Relaxed structures: HfTiCu2Ge4

One point defect at a time was put into HfTiCu2Ge4: Ti vacancy; Cu-on-Ti antisite; Hf vacancy. The perfect cell has 32 atoms. Its lattice was held, and the atoms relaxed.

A neutral Ti vacancy in HfTiCu2Ge4 (P4mm), 32-atom cell, relaxed in r2SCAN:
{"group": "I4mm", "cell": {"a": 7.449, "c": 17.873}, "sites": [["Cu", "8d", 0, 0.2511, 0.3863], ["Cu", "8d", 0, 0.2525, 0.8865], ["Ge", "2a", 0, 0, 0.2955], ["Ge", "2a", 0, 0, 0.7982], ["Ge", "4b", 0, 0.5, 0.2943], ["Ge", "8c", 0.2464, 0.2464, 0.4767], ["Ge", "8d", 0, 0.2487, 0.129], ["Ge", "8d", 0, 0.2507, 0.6248], ["Hf", "8c", 0.2493, 0.2493, 0.7499], ["Ti", "2a", 0, 0, 0.0157], ["Ti", "4b", 0, 0.5, 0.0142]]}

A neutral Ti vacancy in HfTiCu2Ge4 (P4mm), 32-atom cell, relaxed in PBEsol:
{"group": "I4mm", "cell": {"a": 7.423, "c": 17.639}, "sites": [["Cu", "8d", 0, 0.2508, 0.3858], ["Cu", "8d", 0, 0.2527, 0.887], ["Ge", "2a", 0, 0, 0.2936], ["Ge", "2a", 0, 0, 0.7974], ["Ge", "4b", 0, 0.5, 0.2929], ["Ge", "8c", 0.2453, 0.2453, 0.4784], ["Ge", "8d", 0, 0.2488, 0.1289], ["Ge", "8d", 0, 0.2505, 0.6246], ["Hf", "8c", 0.2488, 0.2488, 0.7503], ["Ti", "2a", 0, 0, 0.0148], ["Ti", "4b", 0, 0.5, 0.0136]]}

A neutral Cu-on-Ti antisite in HfTiCu2Ge4 (P4mm), 32-atom cell, relaxed in r2SCAN:
{"group": "I4mm", "cell": {"a": 7.449, "c": 17.873}, "sites": [["Cu", "2a", 0, 0, 0.5122], ["Cu", "8d", 0, 0.2493, 0.3868], ["Cu", "8d", 0, 0.2538, 0.8853], ["Ge", "2a", 0, 0, 0.2943], ["Ge", "2a", 0, 0, 0.7983], ["Ge", "4b", 0, 0.5, 0.2936], ["Ge", "8c", 0.2488, 0.2488, 0.9754], ["Ge", "8d", 0, 0.2475, 0.1289], ["Ge", "8d", 0, 0.2538, 0.6272], ["Hf", "8c", 0.2494, 0.2494, 0.7498], ["Ti", "2a", 0, 0, 0.0164], ["Ti", "4b", 0, 0.5, 0.0151]]}

A neutral Cu-on-Ti antisite in HfTiCu2Ge4 (P4mm), 32-atom cell, relaxed in PBEsol:
{"group": "I4mm", "cell": {"a": 7.423, "c": 17.639}, "sites": [["Cu", "2a", 0, 0, 0.508], ["Cu", "8d", 0, 0.249, 0.3865], ["Cu", "8d", 0, 0.2541, 0.886], ["Ge", "2a", 0, 0, 0.2924], ["Ge", "2a", 0, 0, 0.7977], ["Ge", "4b", 0, 0.5, 0.2926], ["Ge", "8c", 0.2494, 0.2494, 0.9773], ["Ge", "8d", 0, 0.2476, 0.129], ["Ge", "8d", 0, 0.2532, 0.6269], ["Hf", "8c", 0.2487, 0.2487, 0.7503], ["Ti", "2a", 0, 0, 0.016], ["Ti", "4b", 0, 0.5, 0.0147]]}

A neutral Hf vacancy in HfTiCu2Ge4 (P4mm), 32-atom cell, relaxed in r2SCAN:
{"group": "I4mm", "cell": {"a": 7.449, "c": 17.873}, "sites": [["Cu", "8d", 0, 0.2517, 0.6346], ["Cu", "8d", 0, 0.2528, 0.1356], ["Ge", "2a", 0, 0, 0.2252], ["Ge", "2a", 0, 0, 0.7236], ["Ge", "4b", 0, 0.5, 0.2281], ["Ge", "8c", 0.243, 0.243, 0.0449], ["Ge", "8d", 0, 0.2489, 0.8814], ["Ge", "8d", 0, 0.2491, 0.3772], ["Hf", "2a", 0, 0, 0.4982], ["Hf", "4b", 0, 0.5, 0.4999], ["Ti", "8c", 0.2494, 0.2494, 0.7637]]}

A neutral Hf vacancy in HfTiCu2Ge4 (P4mm), 32-atom cell, relaxed in PBEsol:
{"group": "I4mm", "cell": {"a": 7.423, "c": 17.639}, "sites": [["Cu", "8d", 0, 0.252, 0.6339], ["Cu", "8d", 0, 0.2525, 0.136], ["Ge", "2a", 0, 0, 0.2272], ["Ge", "2a", 0, 0, 0.7244], ["Ge", "4b", 0, 0.5, 0.2294], ["Ge", "8c", 0.2412, 0.2412, 0.0428], ["Ge", "8d", 0, 0.2485, 0.8818], ["Ge", "8d", 0, 0.2492, 0.3774], ["Hf", "2a", 0, 0, 0.4994], ["Hf", "4b", 0, 0.5, 0.0005], ["Ti", "8c", 0.2488, 0.2488, 0.7634]]}
